Crystal record: SnSiS4 (P-3m1)

This crystal was built from SnSiO4 (P-3m1; itself made from SiO2 by substitution) by replacing O by S.

Structure relaxed by LDA in the program VASP. Relaxed separately: the machine-learned potential MACE-MPA-0.

Computing times, on virtual CPUs of a shared server
Method | k-points | One run
LDA (VASP) | 5×5×3 | 5.2 min on 2 CPUs
MACE-MPA-0 | n/a | under 1 s on 1 CPU
One run is the wall time to compute the 12-atom cell from scratch, at fixed geometry with those k-points, plus any analysis of its bands, orbitals and charges, which differs between methods.

A machine-learned potential finds that this structure, once disturbed, distorts and gains at least 515 meV per atom. The formation energy's elemental references include the S8 molecule.

data_SnSiS4
_symmetry_space_group_name_H-M 'P-3m1'
_symmetry_Int_Tables_number 164
_cell_length_a 7.041
_cell_length_b 7.041
_cell_length_c 12.78
_cell_angle_alpha 90
_cell_angle_beta 90
_cell_angle_gamma 120
loop_
_atom_site_label
_atom_site_fract_x
_atom_site_fract_y
_atom_site_fract_z
S1 0 0.5 0
S2 0 0.5 0.5
S3 0.3333 0.6667 0.2151
Si1 0.3333 0.6667 0.0503
Sn1 0.3333 0.6667 0.4019

Si has 4 S at 2.11 to 2.13 Å; Sn has 4 S at 2.39 Å.

At 0 K, MACE-MPA-0 finds it unstable, with imaginary vibration at the zone centre (down to 167i cm⁻¹). In LDA it is unstable against its elements.

Formation energy (eV/atom): LDA gives 0.207, MACE-MPA-0 gives 0.040
Volume per atom (Å³): LDA gives 45.72, MACE-MPA-0 gives 49.61

It has no band gap in LDA.